Computed properties of Co5NiCu4 (P3m1)

The starting structure is that of Co (P6_3/mmc), with 2/5 of the Co replaced by Cu and 1/10 of the Co replaced by Ni in one ordered arrangement.

How was it computed?
Structure relaxed by PBEsol in our DFT code. Relaxed separately: the hybrid HSE06 (our DFT code) and the machine-learned potential SevenNet-0.

Computing times, on virtual CPUs of a shared AMD EPYC server
Method | k-points | One run
PBEsol (our DFT code) | 15×15×2 | 86 s on 2 CPUs
v2-sregTM (VASP) | 15×15×2 | not given
r2SCAN (our DFT code) | 15×15×2 | 2.7 min on 1 CPU
HSEsol (our DFT code) | 14×14×2 | 2 min on 16 CPUs
HSE06 (our DFT code) | 14×14×2 | 2.5 min on 16 CPUs
SevenNet-0 | n/a | under 1 s on 1 CPU
One run is the wall time to compute the 10-atom cell from scratch, at fixed geometry with those k-points, plus any analysis of its bands, orbitals and charges, which differs between methods.

HSE06 tends to make a metal's bands too wide and its moments too large, so a GGA is often nearer to measurement. The density of states is a broadened average over interpolated bands, and can be 20% or more from the value at the Fermi level itself. Bulk Co5NiCu4 was computed with parallel spins. At its relaxed geometry under PBEsol, one antiparallel start ends within 15 meV per magnetic atom, so the true order is left open.

Where are the atoms?
The crystal is trigonal (P3m1). Its primitive cell in fractional coordinates:
a, b, c = 2.464, 2.464, 20.464 Å; α, β, γ = 90°, 90°, 120°
Co 0.3333 0.6667 0.2472
Co 0.6667 0.3333 0.5526
Co 0.6667 0.3333 0.7561
Co 0.3333 0.6667 0.8515
Co 0.6667 0.3333 0.9482
Ni 0.3333 0.6667 0.0446
Cu 0.6667 0.3333 0.146
Cu 0.6667 0.3333 0.3486
Cu 0.3333 0.6667 0.4512
Cu 0.3333 0.6667 0.654

What does the calculation predict?
Property | Method and value
Formation energy (eV/atom) | PBEsol gives 0.082, SevenNet-0 gives 0.075
Spin moment per atom (μB) | PBEsol gives 0.83, HSE06 gives 1.04
Volume per atom (Å³) | PBEsol gives 10.76, SevenNet-0 gives 11.27
Bulk modulus (GPa) | SevenNet-0 gives 167
Density of states at E_F (states/eV per atom) | PBEsol gives 0.92, HSE06 gives 0.36

It has no band gap in PBEsol, and the states at the Fermi level are mainly Co d. It has none in HSEsol or HSE06 either.

What is known of its stability?
At 0 K, SevenNet-0 finds no imaginary vibration at the zone centre. In PBEsol it is unstable against its elements.